Trigonal KMg4Sb3 from first principles

The starting structure is a calculated one, made by putting other elements into a structure from the Materials Project or the Crystallography Open Database and relaxing it with the learned potential PET-OMat.

Method
r2SCAN: meta-GGA DFT (VASP), gave the structure
G0W0@HSE06: many-body GW (VASP), at the r2SCAN geometry

Computing times, on virtual CPUs of a shared Intel Xeon server
Method | k-points | One run
r2SCAN (VASP) | 6×6×6 | 2.8 min on 1 CPU
r2SCAN+D4 (VASP) | 6×6×6 | 3.4 min on 1 CPU
HSE06 (VASP) | 4×4×4 | 4.8 min on 6 CPUs
DD-RSH-CAM (VASP) | 4×4×4 | 4.8 min on 6 CPUs
G0W0@HSE06 (VASP) | 2×2×2 | 9.4 min on 16 CPUs
evGW0@r2SCAN (VASP) | 2×2×2 | 6.5 min on 8 CPUs
One run is the wall time to compute the 8-atom cell from scratch, at fixed geometry with those k-points, plus any analysis of its bands, orbitals and charges, which differs between methods. One run of DD-RSH-CAM (VASP) leaves out the run for its permittivity.

The G0W0@HSE06 gap is rough, as its basis and k-mesh aren't fully converged. Spin-orbit coupling is left out of the properties listed below, though the crystal holds Sb. For the thermal conductivity, force constants were fitted to randomly displaced supercells, with k-meshes of their own, for the phonons' Boltzmann equation with three-phonon, four-phonon and isotope scattering. The crystal is perfect, ordered and at its 0 K volume, and conduction and scattering by electrons are left out. With r2SCAN or PBEsol, half of about 90 measured crystals came within a fifth and nine in ten within a factor of 2, not counting the softest and most anharmonic, for which no value is given. Heat that tunnels between modes is added, by Wigner's formula. Where no program gave Born charges under r2SCAN, PBEsol's were used, which in eleven tests changed a value by up to 4%. A learned potential lacks long-range dipole forces, and is typically 10 to 25% from DFT.

Structure
The crystal is trigonal (R-3m). Its primitive cell in extended XYZ format, in Å:
8
Lattice="-4.7293 0 0 2.3646 -4.0957 0 2.3646 1.3652 12.5914" pbc="T T T"
Mg 0 0 7.477
Mg 0 -2.73 5.115
Mg -2.365 -1.365 3.044
Mg 2.365 -1.365 9.547
K 0 0 0
Sb 2.365 -1.365 6.296
Sb 0 0 10.22
Sb 0 -2.73 2.371

Stability
At 0 K, r2SCAN finds no imaginary vibration at the zone centre.

Properties
Property | Method and value
Band gap (eV) | r2SCAN gives 0.98, G0W0@HSE06 gives 1.58
Formation energy (eV/atom) | r2SCAN gives −0.594
Volume per atom (Å³) | r2SCAN gives 30.49
Mean lattice thermal conductivity at 300 K (W/(m K)) | r2SCAN gives 2.52

In r2SCAN the gap is indirect; the valence edge is mainly Sb p. The self-consistent evGW0@r2SCAN in the program VASP gives a band gap of 1.51 eV. PBEsol in the program VASP disagrees on the band gap, giving 0.58 eV.